Triclinic KCuMnF6 from first principles

The starting structure is that of CsCuMnF6 (Imma), with Cs replaced by K.

VASP relaxed the atoms and the lattice in PBE+U, with PBE PAW potentials (F, K_sv, Mn_pv, Cu), a 520 eV cutoff, Gaussian smearing of 0.05 eV, U = 3.9 eV on Mn d and 4×4×4 k-points along the computed cell's own vectors. r2SCAN was run once at that geometry, with no U, from the same starting spins. The spins are collinear and spin–orbit coupling is left out, so no moment has an orbital part. An atom's moment is the part within a sphere round it, so the atoms' moments needn't add up to the cell's. In a test, such moments on V to Ni lay typically 0.2 to 0.4 μB from measured ordered moments. In a test, a search of spin orders like the one below ended with antiparallel spins for three in four known antiferromagnets, and with parallel ones for seven in eight ferromagnets.

Computing times, on virtual CPUs of a shared Intel Xeon server
Method | k-points | Work | Runs | Total CPU time
PBE+U (VASP) | 4×4×4 | 1 cell of 18 atoms, relaxed | 26 | 18 h
r2SCAN (VASP) | 4×4×4 | 1 cell of 18 atoms, fixed geometry | 1 | 2.4 h
A total includes any relaxation, mostly from another method's geometry, and further runs for band edges, spin states, other properties or references, whose cells and meshes can differ.

A machine-learned potential finds that the relaxed structure, once disturbed, distorts and gains about 27 meV per atom or more. The relaxed crystal lies within 0.1 Å of the higher symmetry C2/c. In a test of crystals so near a higher symmetry, about one in twenty had stopped over 1 meV per atom short of its minimum. The PBE+U formation energy is against the pure elements, each relaxed by the same method but with no U on Mn. It includes the fitted corrections of Wang et al. (2021) that the Materials Project uses: −0.462 eV for each F and −1.668 eV for each Mn. In a test on known compounds, such values lay typically 0.05 eV per atom from measured enthalpies, and over 0.18 in one case of ten. It doesn't show whether the crystal is stable against other compounds.

The crystal is triclinic, P-1 (No. 2), with a = 6.854 Å, b = 7.444 Å, c = 7.460 Å, α = 95.6°, β = 115.7°, γ = 115.5°. These and the sites are of the conventional cell, and the computed one has 18 atoms.

Element | Site | Position | Spin moment in PBE+U (μB) | Spin moment in r2SCAN (μB)
F | 2i | 0.2476, 0.3033, 0.1943 | 0.00 | 0.00
F | 2i | 0.7508, 0.0799, 0.4228 | 0.00 | 0.00
F | 2i | 0.2586, 0.9446, 0.1072 | 0.01 | 0.00
F | 2i | 0.2426, 0.3958, 0.5565 | −0.01 | 0.00
F | 2i | 0.1030, 0.0916, 0.7914 | 0.03 | 0.02
F | 2i | 0.6009, 0.2919, 0.5932 | −0.04 | −0.02
K | 2i | 0.7504, 0.3286, 0.1705 | 0.00 | 0.00
Mn | 1h | 1/2, 1/2, 1/2 | 3.80 | 3.70
Mn | 1a | 0, 0, 0 | −3.80 | −3.69
Cu | 1b | 0, 0, 1/2 | 0.65 | 0.72
Cu | 1f | 1/2, 0, 1/2 | −0.65 | −0.72

Property | Method and value
Net spin moment of the 18-atom cell | PBE+U gives 0.00 μB, r2SCAN gives 0.00 μB
Formation energy | PBE+U gives −2.563 eV/atom
Volume | PBE+U gives 16.11 Å³ per atom

In PBE+U the state given has antiparallel spins that cancel, and a gap at the computed k-points. Its spins started with sizes of 5 μB on Mn and 1 μB on Cu. The crystal was first relaxed from a start with parallel spins, and two other patterns of signs were then tried at that geometry. The lower lay 20 meV per atom of Cu or Mn below the first state, so it was relaxed in its turn and is the one given. The first had parallel spins, with a net moment of 9.67 μB for this cell. An order that wasn't tried may lie lower. The relaxation kept the symmetry of the atoms and their starting spins. Any distortions of under 0.02 Å were then averaged out. The crystal started in the space group Imma and ended in P-1. That change may belong to this one state at 0 K, and need not be seen in a sample.